Relaxed structures: Mg2OS

In Mg2OS, every Mg atom was replaced by Ca, Co or Zn. Each began in the structure of Mg2OS, and the atoms and the lattice relaxed within its symmetry.

Mg2OS (Pmmn), relaxed in PBEsol (Quantum ESPRESSO):
{"group": "Pmmn", "origin": 2, "cell": {"a": 3.515, "b": 4.004, "c": 7.84}, "sites": [["Mg", "2a", 0.25, 0.25, 0.8416], ["Mg", "2b", 0.25, 0.75, 0.5591], ["O", "2a", 0.25, 0.25, 0.582], ["S", "2a", 0.25, 0.25, 0.1641]]}

Ca2OS (Pmmn), relaxed in r2SCAN (VASP):
{"group": "Pmmn", "origin": 2, "cell": {"a": 3.838, "b": 4.576, "c": 8.783}, "sites": [["Ca", "2a", 0.25, 0.25, 0.8434], ["Ca", "2b", 0.25, 0.75, 0.5666], ["O", "2a", 0.25, 0.25, 0.5853], ["S", "2a", 0.25, 0.25, 0.1673]]}

Co2OS (Pmmn), unstable to distortion according to a learned potential, relaxed in r2SCAN (VASP):
{"group": "Pmmn", "origin": 2, "cell": {"a": 3.035, "b": 3.903, "c": 7.046}, "sites": [["Co", "2a", 0.25, 0.25, 0.8479], ["Co", "2b", 0.25, 0.75, 0.6139], ["O", "2a", 0.25, 0.25, 0.5745], ["S", "2a", 0.25, 0.25, 0.1605]]}

Zn2OS (Pmmn), unstable to distortion according to a learned potential, relaxed in PBEsol (Quantum ESPRESSO):
{"group": "Pmmn", "origin": 2, "cell": {"a": 3.503, "b": 4.056, "c": 7.486}, "sites": [["O", "2a", 0.25, 0.25, 0.584], ["S", "2a", 0.25, 0.25, 0.1601], ["Zn", "2a", 0.25, 0.25, 0.8516], ["Zn", "2b", 0.25, 0.75, 0.5712]]}

Zn2OS (Pmmn), unstable to distortion according to a learned potential, relaxed in r2SCAN (VASP):
{"group": "Pmmn", "origin": 2, "cell": {"a": 3.547, "b": 4.046, "c": 7.563}, "sites": [["O", "2a", 0.25, 0.25, 0.5846], ["S", "2a", 0.25, 0.25, 0.1596], ["Zn", "2a", 0.25, 0.25, 0.8515], ["Zn", "2b", 0.25, 0.75, 0.5676]]}

Co2OS (Pmmn), held on the lattice of Mg2OS, spin-polarized, relaxed in PBEsol (Quantum ESPRESSO):
{"group": "Pmmn", "origin": 2, "cell": {"a": 3.515, "b": 4.004, "c": 7.84}, "sites": [["Co", "2a", 0.25, 0.25, 0.8588], ["Co", "2b", 0.25, 0.75, 0.6591], ["O", "2a", 0.25, 0.25, 0.624], ["S", "2a", 0.25, 0.25, 0.1447]]}
